Computed properties of KTi2NbO6 (C2/m)

KTi2NbO6 was derived from KLa2NbO6 (C2/m) by replacing La by Ti.

VASP relaxed the cell in r2SCAN, with PBE PAW potentials (O, K_sv, Ti_sv, Nb_sv), a 520 eV cutoff, Gaussian smearing of 0.02 eV. That geometry also served for the hybrid HSE06 (VASP). A copy was also relaxed with PBEsol (VASP).

Computing times, on virtual CPUs of a shared AMD EPYC server
Method | k-points | One run
r2SCAN (VASP) | 4×4×3 | not given
r2SCAN (GPAW) | 4×4×3 | 49 min on 8 CPUs
PBEsol (VASP) | 4×4×3 | not given
MS-PBEl (VASP) | 4×4×3 | not given
MS2 (VASP) | 4×4×3 | not given
r2SCAN50 (VASP) | 2×2×2 | not given
HSE06 (VASP) | 2×2×2 | not given
One run is the wall time to compute the 20-atom cell from scratch, at fixed geometry with those k-points, plus any analysis of its bands, orbitals and charges, which differs between methods.

An atom moved by 0.8 Å as the cell relaxed, so its bonds may not be those that it was built with. The cell's proportions changed by 54% as it relaxed.

Monoclinic, C2/m (No. 12), with a = 14.593 Å, b = 5.438 Å, c = 7.578 Å, β = 120.8°
O 4g (0, 0.251, 0), 4i (0.3817, 0, 0.561), 8j (0.3916, 0.264, 0.209), 8j (0.2041, 0.241, 0.233)
K 4i (0.1138, 0, 0.461)
Nb 4i (0.3262, 0, 0.260)
Ti 4i (0.8867, 0, 0.012), 4i (0.6125, 0, 0.194)

At 0 K, the machine-learned potential SevenNet-0 finds it unstable, with imaginary vibration at the zone centre (down to 41i cm⁻¹).

Property | r2SCAN | HSE06 | PBEsol
Band gap (eV) | 0.58 | 1.40 | 0.18
Formation energy (eV/atom) | −2.881 | n/a | −2.697
Volume per atom (Å³) | 12.91 | n/a | 12.75
Harmonic-mean electron mass (m_e) | 1.295 | n/a | n/a
Harmonic-mean hole mass (m_e) | 2.17 | n/a | n/a

In r2SCAN the gap is indirect; the valence edge is mainly Ti d and Nb d; the conduction edge is mainly Ti d. r2SCAN50 typically makes a semiconductor's gap 2.2 eV too wide. The hybrid r2SCAN50 in the program VASP disagrees on the band gap, giving 4.14 eV.